Computed properties of CCl3F3Pb (C2/m)

CCl3F3Pb was derived from CCl3F3Si (C2/m) by replacing Si by Pb.

Structure relaxed by HSE06+D3 in the program VASP. Relaxed separately: r2SCAN+D3(BJ) (our DFT code) and r2SCAN+rVV10+SOC (our DFT code).

Computing times, on virtual CPUs of a shared AMD EPYC server
Method | k-points | One run
HSE06+D3 (VASP) | 2×2×3 | not given
r2SCAN+D3(BJ) (our DFT code) | 3×3×4 | 65 s on 1 CPU
r2SCAN+rVV10+SOC (our DFT code) | 3×3×4 | 92 s on 2 CPUs
B3PW91 (VASP) | 2×2×2 | not given
HSE06+BSE (VASP) | 3×3×4 | not given
One run is the wall time to compute the 16-atom cell from scratch, at fixed geometry with those k-points, plus any analysis of its bands, orbitals and charges, which differs between methods. Semilocal runs correct the energies, forces and stresses of HSE06+D3 (VASP) for a coarse k-mesh, and a single run's time leaves them out. The time of a method with +BSE in its name includes its semilocal bands and screening, but not the run whose gap it borrows.

An atom moved by 1.0 Å as the cell relaxed, so its bonds may not be those that it was built with. The formation energy's elemental references include diamond-cubic C. HSE06+D3 (VASP): In tests on layered crystals, this functional mostly had a layer's own lattice within 1%, but put the layers 2 to 3% too far apart. The HSE06+D3 k-mesh is coarse, which can put its gap about 0.05 eV off.

The crystal is monoclinic (C2/m). Its primitive cell in extended XYZ format, in Å:
16
Lattice="6.5285 -4.5691 0.0835 6.5285 4.5691 0.0835 -0.2267 0 6.853" pbc="T T T"
C 8.164 0 2.134
C 4.666 0 4.886
F 5.133 1.085 4.274
F 5.133 -1.085 4.274
F 7.755 0 0.868
F 7.697 1.085 2.746
F 5.075 0 6.152
F 7.697 -1.085 2.746
Pb 2.37 0 4.765
Pb 10.46 0 2.255
Cl 1.75 0 2.448
Cl 4.907 2.634 1.171
Cl 7.924 -2.634 5.849
Cl 7.924 2.634 5.849
Cl 11.08 0 4.572
Cl 4.907 -2.634 1.171

At 0 K, rVV10 in our DFT code finds it unstable, with imaginary vibration at the zone centre (down to 35i cm⁻¹).

Band gap (eV): HSE06+D3 gives 3.84, r2SCAN+D3(BJ) gives 2.60, r2SCAN+rVV10+SOC gives 2.63
Formation energy (eV/atom): r2SCAN+D3(BJ) gives −1.205, r2SCAN+rVV10+SOC gives −1.192
Volume per atom (Å³): HSE06+D3 gives 25.56, r2SCAN+D3(BJ) gives 24.02, r2SCAN+rVV10+SOC gives 23.11
Harmonic-mean electron mass (m_e): HSE06+D3 gives 1.897, r2SCAN+D3(BJ) gives 1.713, r2SCAN+rVV10+SOC gives 1.664

In HSE06+D3 the gap is indirect; the valence edge is mainly Cl p; the conduction edge is mainly Cl p and Pb s. Excitons were added by the Bethe-Salpeter equation (HSE06+BSE, in VASP), on r2SCAN bands moved rigidly to the gap of HSE06+D3. In tests, such excitons' binding energies lay 10 to 90% above those of published calculations. The ions are held still. In a polar crystal their screening weakens the real binding, at times severalfold if it is well under 1 eV. HSE06's gap is often 1 to 3 eV too narrow in a wide-gap crystal, and about 1 eV in a thin film, which puts the excitons too low by as much, and an index up to 15% too high. In HSE06+BSE, the lowest direct exciton's binding energy is 2.46 eV and the lowest bright exciton's energy is 1.81 eV. The binding energy counts from the smallest direct gap, and that exciton is dark or weak.